Relaxed structures: GdH2O2Cl

One point defect at a time was put into GdH2O2Cl: H vacancy (site 2 of 2); Cl vacancy; Gd vacancy. The perfect cell has 24 atoms. Its lattice was held, and the atoms relaxed.

GdH2O2Cl (P21/m), spin-polarized, relaxed in PBEsol:
{"group": "P2_1/m", "cell": {"a": 6.154, "b": 3.689, "c": 6.579, "beta": 109.05}, "sites": [["Cl", "2e", 0.2589, 0.25, 0.0598], ["Gd", "2e", 0.2053, 0.75, 0.3785], ["H", "2e", 0.1632, 0.75, 0.8115], ["H", "2e", 0.3789, 0.25, 0.7326], ["O", "2e", 0.0568, 0.75, 0.6633], ["O", "2e", 0.3985, 0.25, 0.5905]]}

GdH2O2Cl (P21/m), spin-polarized, relaxed in r2SCAN:
{"group": "P2_1/m", "cell": {"a": 6.165, "b": 3.746, "c": 6.719, "beta": 110.89}, "sites": [["Cl", "2e", 0.2567, 0.25, 0.0632], ["Gd", "2e", 0.1985, 0.75, 0.3743], ["H", "2e", 0.1806, 0.75, 0.805], ["H", "2e", 0.3835, 0.25, 0.7226], ["O", "2e", 0.0649, 0.75, 0.6629], ["O", "2e", 0.3983, 0.25, 0.5843]]}

A neutral H vacancy (site 2 of 2) in GdH2O2Cl (P21/m), 24-atom cell, spin-polarized, relaxed in PBEsol:
23
Lattice="-6.1528 3.6888 -0.1314 -6.1528 -3.6888 -0.1314 3.8728 0 6.3025" pbc="T T T"
Cl -4.662 -2.786 0.285
Cl -4.662 0.942 0.285
H -7.671 1.082 1.021
H -1.518 0.762 1.152
H -9.1 -0.922 1.481
O -7.297 0.979 1.923
Gd -5.787 -0.922 2.132
O -1.144 0.866 2.054
Gd -5.741 2.767 2.245
O -3.379 2.767 2.493
O -3.472 -0.922 2.638
O -5.05 -2.728 3.542
O -5.05 0.884 3.542
Gd -2.669 -2.764 3.82
Gd -2.669 0.92 3.82
O -7.277 -0.922 3.928
O -1.121 -0.922 4.127
H -5.494 0.843 4.417
H 0.658 1.001 4.548
H -6.947 -0.922 4.851
H -0.794 -0.922 5.051
Cl -3.727 2.767 5.711
Cl -3.679 -0.922 5.81

A neutral H vacancy (site 2 of 2) in GdH2O2Cl (P21/m), 24-atom cell, spin-polarized, relaxed in r2SCAN:
23
Lattice="-6.1647 3.7463 -0.011 -6.1647 -3.7463 -0.011 3.7573 0 6.2842" pbc="T T T"
Cl -4.723 -2.827 0.397
Cl -4.723 0.954 0.397
H -1.665 0.808 1.246
H -7.83 1.065 1.235
H -9.204 -0.937 1.743
O -1.242 0.895 2.111
O -7.406 0.978 2.1
Gd -5.887 -0.937 2.245
Gd -5.834 2.81 2.361
O -3.45 2.81 2.628
O -3.511 -0.937 2.729
O -5.111 -2.763 3.632
O -5.111 0.89 3.632
Gd -2.711 -2.818 3.949
Gd -2.711 0.945 3.949
O -7.331 -0.937 4.119
O -1.162 -0.937 4.187
H -5.536 0.863 4.499
H 0.629 1.011 4.51
H -6.935 -0.937 5.001
H -0.78 -0.937 5.075
Cl -3.843 2.81 5.829
Cl -3.81 -0.937 5.903

A neutral Cl vacancy in GdH2O2Cl (P21/m), 24-atom cell, spin-polarized, relaxed in PBEsol:
23
Lattice="-6.1528 3.6888 -0.1314 -6.1528 -3.6888 -0.1314 3.8728 0 6.3025" pbc="T T T"
Cl -4.73 -2.755 0.246
Cl -4.73 0.911 0.246
H -7.548 1.001 0.967
H -1.395 0.844 1.098
H -9.109 -0.922 1.438
H -2.944 -0.922 1.561
O -7.259 0.867 1.895
O -1.106 0.977 2.027
Gd -5.707 -0.922 2.283
Gd -5.762 2.767 2.257
O -3.403 2.767 2.439
O -3.355 -0.922 2.452
O -5.029 -2.753 3.638
O -5.029 0.909 3.638
Gd -2.658 -2.792 3.765
Gd -2.658 0.947 3.765
O -7.314 -0.922 3.975
O -1.221 -0.922 4.129
H -5.495 0.958 4.5
H 0.658 0.887 4.631
H -7.026 -0.922 4.913
H -0.877 -0.922 5.049
Cl -3.76 2.767 5.797

A neutral Gd vacancy in GdH2O2Cl (P21/m), 24-atom cell, spin-polarized, relaxed in PBEsol:
23
Lattice="-6.1528 3.6888 -0.1314 -6.1528 -3.6888 -0.1314 3.8728 0 6.3025" pbc="T T T"
Cl -10.892 0.803 -0.122
Cl -4.528 0.905 0.64
H -7.382 -2.493 0.685
H -9.102 -0.656 1.278
O -1.384 0.353 1.331
H -3.943 -1.645 1.646
H -6.678 0.332 1.642
O -9.419 -0.764 2.202
Gd -5.668 2.872 2.22
O -6.897 0.976 2.344
O -3.542 -1.389 2.514
Gd -2.882 0.764 3.215
O -4.872 -2.721 3.516
Gd -2.411 -2.913 3.918
O -1.215 -0.659 3.946
H -5.329 -1.99 3.985
O -1.63 2.282 4.254
O -4.708 1.855 4.351
H -5.368 1.283 4.829
H -0.979 -0.421 4.87
H -1.24 2.061 5.129
Cl -3.7 -0.84 5.638
Cl 1.984 -0.775 6.054

A neutral Gd vacancy in GdH2O2Cl (P21/m), 24-atom cell, spin-polarized, relaxed in r2SCAN:
23
Lattice="-6.1647 3.7463 -0.011 -6.1647 -3.7463 -0.011 3.7573 0 6.2842" pbc="T T T"
Cl -10.93 0.797 0.109
Cl -4.581 0.892 0.8
H -7.441 -2.538 0.88
O -1.437 0.384 1.394
H -9.222 -0.649 1.522
H -4.005 -1.649 1.751
H -6.771 0.312 1.864
Gd -5.756 2.899 2.333
O -9.513 -0.775 2.437
O -6.974 0.978 2.531
O -3.604 -1.419 2.608
Gd -2.944 0.772 3.306
O -4.969 -2.748 3.588
Gd -2.478 -2.958 4.007
H -5.422 -2.018 4.036
O -1.264 -0.673 3.995
O -1.693 2.322 4.331
O -4.78 1.897 4.482
H -1.005 -0.449 4.9
H -5.393 1.288 4.938
H -1.273 2.119 5.178
Cl -3.815 -0.828 5.693
Cl 1.862 -0.779 6.06
